Crystal record: Ag7Al (P-1)

The starting structure is a calculated one from the Alexandria database (agm003264443).

Method
r2SCAN: meta-GGA DFT (our DFT code), gave the structure
PBEsol: plane-wave DFT (our DFT code), relaxed for itself
PET-MAD-S 1.6: machine-learned potential, relaxed for itself

Computing times, on virtual CPUs of a shared AMD EPYC server
Method | k-points | One run
r2SCAN (our DFT code) | 8×8×7 | 3.2 min on 2 CPUs
r2SCAN (VASP) | 8×8×7 | not given
PBEsol (our DFT code) | 8×8×7 | 2.5 min on 1 CPU
r2SCAN+SOC (our DFT code) | 8×8×7 | 2.1 min on 6 CPUs
MS-B86bl (VASP) | 8×8×7 | not given
HSE06 (our DFT code) | 7×7×6 | 2.3 min on 8 CPUs
HISS (our DFT code) | 7×7×6 | 1.9 min on 8 CPUs
PET-MAD-S 1.6 | n/a | under 1 s on 1 CPU
One run is the wall time to compute the 8-atom cell from scratch, at fixed geometry with those k-points, plus any analysis of its bands, orbitals and charges, which differs between methods.

The density of states is a broadened average over interpolated bands, and can be 20% or more from the value at the Fermi level itself.

Structure
Triclinic, P-1 (No. 2), with a = 4.998 Å, b = 5.004 Å, c = 5.772 Å, α = 73.0°, β = 89.8°, γ = 80.2°
Al 1b (0, 0, 1/2)
Ag 1a (0, 0, 0), 2i (0.504, 0.001, 0.746), 2i (0.749, 0.490, 0.130), 2i (0.243, 0.502, 0.376)

Stability
At 0 K, PBEsol finds no imaginary vibration at the zone centre.

Properties
Formation energy (eV/atom): r2SCAN gives −0.018, PBEsol gives −0.051, PET-MAD-S 1.6 gives 0.002
Volume per atom (Å³): r2SCAN gives 16.99, PBEsol gives 16.45, PET-MAD-S 1.6 gives 17.14
Bulk modulus (GPa): PET-MAD-S 1.6 gives 84
Density of states at E_F (states/eV per atom): r2SCAN gives 0.26, PBEsol gives 0.27
Highest phonon at Γ (cm⁻¹): PBEsol gives 206, PET-MAD-S 1.6 gives 195

It has no band gap in r2SCAN. It has none in HSE06 or HISS either. The tight-binding model GFN1-xTB disagrees on the volume per atom, giving 18.49 Å³.